Relaxed structures: In2TlAl2Sb5

Hydrostatic pressure was applied to In2TlAl2Sb5. The atoms and the lattice relaxed at each pressure.

In2TlAl2Sb5 (Imm2), relaxed in r2SCAN+D3(BJ) (our DFT code):
{"group": "Imm2", "cell": {"a": 4.525, "b": 22.615, "c": 6.373}, "sites": [["Al", "4d", 0, 0.2035, 0.9984], ["In", "4d", 0, 0.394, 0.0002], ["Sb", "2b", 0, 0.5, 0.7701], ["Sb", "4d", 0, 0.107, 0.7607], ["Sb", "4d", 0, 0.2945, 0.7301], ["Tl", "2a", 0, 0, 0.001]]}

In2TlAl2Sb5 (Imm2), relaxed in rMS-RPBEl (VASP):
{"group": "Imm2", "cell": {"a": 4.577, "b": 22.849, "c": 6.447}, "sites": [["Al", "4d", 0, 0.2032, 0.998], ["In", "4d", 0, 0.3944, 0.0003], ["Sb", "2b", 0, 0.5, 0.7682], ["Sb", "4d", 0, 0.1062, 0.7601], ["Sb", "4d", 0, 0.2949, 0.7314], ["Tl", "2a", 0, 0, 0.0022]]}

In2TlAl2Sb5 (Imm2), at 1.5 GPa, relaxed in r2SCAN (our DFT code):
{"group": "Imm2", "cell": {"a": 4.503, "b": 22.508, "c": 6.342}, "sites": [["Al", "4d", 0, 0.2035, 0.0013], ["In", "4d", 0, 0.394, 0], ["Sb", "2b", 0, 0.5, 0.2299], ["Sb", "4d", 0, 0.107, 0.2392], ["Sb", "4d", 0, 0.2944, 0.27], ["Tl", "2a", 0, 0, 0.9993]]}

In2TlAl2Sb5 (Imm2), at 1.5 GPa, relaxed in PBEsol (our DFT code):
{"group": "Imm2", "cell": {"a": 4.488, "b": 22.372, "c": 6.307}, "sites": [["Al", "4d", 0, 0.2035, 0.0009], ["In", "4d", 0, 0.3939, 0.9998], ["Sb", "2b", 0, 0.5, 0.2302], ["Sb", "4d", 0, 0.1068, 0.2396], ["Sb", "4d", 0, 0.2945, 0.2703], ["Tl", "2a", 0, 0, 0.9989]]}

In2TlAl2Sb5 (Imm2), at 1.5 GPa, relaxed in r2SCAN+D3(BJ) (our DFT code):
{"group": "Imm2", "cell": {"a": 4.481, "b": 22.398, "c": 6.31}, "sites": [["Al", "4d", 0, 0.2035, 0.0009], ["In", "4d", 0, 0.3939, 0.0002], ["Sb", "2b", 0, 0.5, 0.2299], ["Sb", "4d", 0, 0.107, 0.2391], ["Sb", "4d", 0, 0.2944, 0.27], ["Tl", "2a", 0, 0, 0.9998]]}

In2TlAl2Sb5 (Imm2), at 1.5 GPa, relaxed in rMS-RPBEl (VASP):
{"group": "Imm2", "cell": {"a": 4.525, "b": 22.596, "c": 6.374}, "sites": [["Al", "4d", 0, 0.2031, 0.0011], ["In", "4d", 0, 0.3945, 0.0001], ["Sb", "2b", 0, 0.5, 0.2322], ["Sb", "4d", 0, 0.1062, 0.2398], ["Sb", "4d", 0, 0.2948, 0.2685], ["Tl", "2a", 0, 0, 0.9986]]}

In2TlAl2Sb5 (Imm2), at 3 GPa, relaxed in r2SCAN (our DFT code):
{"group": "Imm2", "cell": {"a": 4.464, "b": 22.311, "c": 6.285}, "sites": [["Al", "4d", 0, 0.2035, 0.0006], ["In", "4d", 0, 0.3939, 0.0003], ["Sb", "2b", 0, 0.5, 0.2299], ["Sb", "4d", 0, 0.107, 0.2389], ["Sb", "4d", 0, 0.2943, 0.2702], ["Tl", "2a", 0, 0, 0]]}

In2TlAl2Sb5 (Imm2), at 3 GPa, relaxed in PBEsol (our DFT code):
{"group": "Imm2", "cell": {"a": 4.449, "b": 22.168, "c": 6.248}, "sites": [["Al", "4d", 0, 0.2035, 0.0002], ["In", "4d", 0, 0.3938, 0.0001], ["Sb", "2b", 0, 0.5, 0.2301], ["Sb", "4d", 0, 0.1068, 0.2394], ["Sb", "4d", 0, 0.2943, 0.2706], ["Tl", "2a", 0, 0, 0.9995]]}

In2TlAl2Sb5 (Imm2), at 3 GPa, relaxed in r2SCAN+D3(BJ) (our DFT code):
{"group": "Imm2", "cell": {"a": 4.444, "b": 22.209, "c": 6.255}, "sites": [["Al", "4d", 0, 0.2035, 0.0002], ["In", "4d", 0, 0.3938, 0.0005], ["Sb", "2b", 0, 0.5, 0.2299], ["Sb", "4d", 0, 0.107, 0.2389], ["Sb", "4d", 0, 0.2942, 0.2702], ["Tl", "2a", 0, 0, 0.0005]]}

In2TlAl2Sb5 (Imm2), at 3 GPa, relaxed in rMS-RPBEl (VASP):
{"group": "Imm2", "cell": {"a": 4.481, "b": 22.378, "c": 6.317}, "sites": [["Al", "4d", 0, 0.2031, 0.0007], ["In", "4d", 0, 0.3943, 0.0003], ["Sb", "2b", 0, 0.5, 0.232], ["Sb", "4d", 0, 0.1061, 0.2397], ["Sb", "4d", 0, 0.2946, 0.2688], ["Tl", "2a", 0, 0, 0.999]]}

In2TlAl2Sb5 (Imm2), at 6 GPa, relaxed in r2SCAN (our DFT code):
{"group": "Imm2", "cell": {"a": 4.397, "b": 21.978, "c": 6.188}, "sites": [["Al", "4d", 0, 0.2035, 0.9995], ["In", "4d", 0, 0.3937, 0.0009], ["Sb", "2b", 0, 0.5, 0.2296], ["Sb", "4d", 0, 0.1071, 0.2386], ["Sb", "4d", 0, 0.294, 0.2706], ["Tl", "2a", 0, 0, 0.0012]]}

In2TlAl2Sb5 (Imm2), at 6 GPa, relaxed in PBEsol (our DFT code):
{"group": "Imm2", "cell": {"a": 4.383, "b": 21.832, "c": 6.148}, "sites": [["Al", "4d", 0, 0.2035, 0.999], ["In", "4d", 0, 0.3935, 0.0007], ["Sb", "2b", 0, 0.5, 0.2294], ["Sb", "4d", 0, 0.1069, 0.2391], ["Sb", "4d", 0, 0.294, 0.2713], ["Tl", "2a", 0, 0, 0.0003]]}

In2TlAl2Sb5 (Imm2), at 6 GPa, relaxed in r2SCAN+D3(BJ) (our DFT code):
{"group": "Imm2", "cell": {"a": 4.379, "b": 21.887, "c": 6.162}, "sites": [["Al", "4d", 0, 0.2035, 0.999], ["In", "4d", 0, 0.3936, 0.0012], ["Sb", "2b", 0, 0.5, 0.2296], ["Sb", "4d", 0, 0.1071, 0.2385], ["Sb", "4d", 0, 0.2939, 0.2706], ["Tl", "2a", 0, 0, 0.0016]]}

In2TlAl2Sb5 (Imm2), at 6 GPa, relaxed in rMS-RPBEl (VASP):
{"group": "Imm2", "cell": {"a": 4.414, "b": 22.022, "c": 6.212}, "sites": [["Al", "4d", 0, 0.203, 0], ["In", "4d", 0, 0.3939, 0.0007], ["Sb", "2b", 0, 0.5, 0.2308], ["Sb", "4d", 0, 0.1061, 0.2396], ["Sb", "4d", 0, 0.2943, 0.2698], ["Tl", "2a", 0, 0, 0.999]]}

In2TlAl2Sb5 (Imm2), at 6 GPa, relaxed in LDA (CP2K):
{"group": "Imm2", "cell": {"a": 4.35, "b": 21.692, "c": 6.108}, "sites": [["Al", "4d", 0, 0.2035, 0.0007], ["In", "4d", 0, 0.3935, 0.9993], ["Sb", "2b", 0, 0.5, 0.7707], ["Sb", "4d", 0, 0.1072, 0.7612], ["Sb", "4d", 0, 0.2939, 0.7288], ["Tl", "2a", 0, 0, 0.9993]]}
